Crystal record: TaCo6Ag5 (Cmmm)

TaCo6Ag5 was modelled from TaCo6Al5 (Cmmm) by replacing Al by Ag.

VASP relaxed the cell in r2SCAN, with PBE PAW potentials (Co, Ag, Ta_pv), a 500 eV cutoff, Gaussian smearing of 0.1 eV. That geometry also served for vdW-DF2 (VASP). A copy was also relaxed with PBEsol (VASP) and the machine-learned potential PET-OMat-S.

Computing times, on virtual CPUs of a shared Intel Xeon server
Method | k-points | One run
r2SCAN (VASP) | 9×9×6 | not given
r2SCAN (GPAW) | 9×9×6 | 41 min on 8 CPUs
PBEsol (VASP) | 9×9×6 | not given
vdW-DF2 (VASP) | 9×9×6 | not given
PET-OMat-S | n/a | under 1 s on 1 CPU
PBEsol+DMFT (w2dynamics) | 10×10×4 | not given
One run is the wall time to compute the 12-atom cell from scratch, at fixed geometry with those k-points, plus any analysis of its bands, orbitals and charges, which differs between methods. DMFT's k-points and times are for primitive cells, which can have fewer atoms, and one run covers its bands and all the iterations of its loop.

The cell's proportions changed by 37% as it relaxed. A machine-learned potential finds that this structure, once disturbed, distorts and gains at least 30 meV per atom. r2SCAN tends to overstate a metal's moments. vdW-DF2 is the second nonlocal van der Waals functional, made for molecules. The density of states is a broadened average over interpolated bands, and can be 20% or more from the value at the Fermi level itself. The spins were started parallel, and another order may lie lower.

Property | r2SCAN | PBEsol | PET-OMat-S | vdW-DF2
Formation energy (eV/atom) | 0.362 | 0.373 | 0.367 | n/a
Spin moment per atom (μB) | 0.85 | 0.58 | n/a | 0.60
Volume per atom (Å³) | 14.44 | 13.49 | 14.31 | n/a
Bulk modulus (GPa) | n/a | n/a | 126 | n/a
Density of states within 0.4 eV of E_F (states/eV per atom) | 0.66 | 1.22 | n/a | 1.18

It has no band gap in r2SCAN, and the states at the Fermi level are mainly Co d. Dynamical mean-field theory (PBEsol+DMFT in w2dynamics; U = 7.3 eV and J = 0.88 eV on Co d) describes the paramagnet at 600 K. Such results depend on U and J. The paramagnet is a metal whose quasiparticles are damped, so its mass enhancement is rough. It has a mass enhancement of 3.8 and unscreened d moments of up to 1.2 μB.

At 0 K, PET-OMat-S finds it unstable, with imaginary vibration in a supercell of 48 atoms (down to 64i cm⁻¹). In r2SCAN it is unstable against its elements.

The crystal is orthorhombic, Cmmm (No. 65), with a = 3.877 Å, b = 11.340 Å, c = 7.883 Å. Its sites are Ag 2d (0, 0, 1/2), 4i (0, 0.3300, 0), 4j (0, 0.3328, 1/2); Co 4l (0, 1/2, 0.240), 8n (0, 0.1595, 0.247); Ta 2a (0, 0, 0).